Crystal record: Sc2InGaS6 (R3)

Sc2InGaS6 was derived from Sc2InGaO6 (R3; itself made from In2O3 by substitution) by rearranging the Sc and Ga atoms into a pattern of space group R3, then replacing O by S.

Quantum ESPRESSO relaxed the cell in PBE, with GBRV 1.5 ultrasoft PBE pseudopotentials, cutoffs of 50 Ry for the orbitals and 400 Ry for the density, and Gaussian smearing of 0.02 eV. That geometry also served for PBEsol (GPAW). A copy was also relaxed with the machine-learned potential MACE-MPA-0.

Computing times, on virtual CPUs of a shared server
Method | k-points | One run
PBE (Quantum ESPRESSO) | 5×5×5 | 2.6 min on 6 CPUs
PBEsol (GPAW) | 5×5×5 | not given
MACE-MPA-0 | n/a | under 1 s on 1 CPU
One run is the wall time to compute the 10-atom cell from scratch, at fixed geometry with those k-points, plus any analysis of its bands, orbitals and charges, which differs between methods.

The formation energy's elemental references include the S8 molecule.

Property | Method and value
Band gap (eV) | PBE gives 0.93, PBEsol gives 0.85
Formation energy (eV/atom) | PBE gives −1.168, MACE-MPA-0 gives −1.161
Volume per atom (Å³) | PBE gives 21.08, MACE-MPA-0 gives 20.95
Bulk modulus (GPa) | MACE-MPA-0 gives 80

In PBE the gap is indirect; the valence edge is mainly S p; the conduction edge is mainly Sc d and Ga s.

At 0 K, MACE-MPA-0 finds no imaginary vibration in a supercell of 80 atoms.

data_Sc2InGaS6
_symmetry_space_group_name_H-M 'R3'
_symmetry_Int_Tables_number 146
_cell_length_a 6.466
_cell_length_b 6.466
_cell_length_c 17.467
_cell_angle_alpha 90
_cell_angle_beta 90
_cell_angle_gamma 120
loop_
_atom_site_label
_atom_site_fract_x
_atom_site_fract_y
_atom_site_fract_z
S1 0.2937 0.3164 0.2506
S2 0.3621 0.0352 0.08
Sc1 0 0 0.1492
Ga1 0 0 0.6531
Sc2 0 0 0.3501
In1 0 0 0.8559

Sc has 6 S at 2.54 to 2.65 Å; In has 6 S at 2.59 to 2.73 Å; Ga has 6 S at 2.47 to 2.54 Å.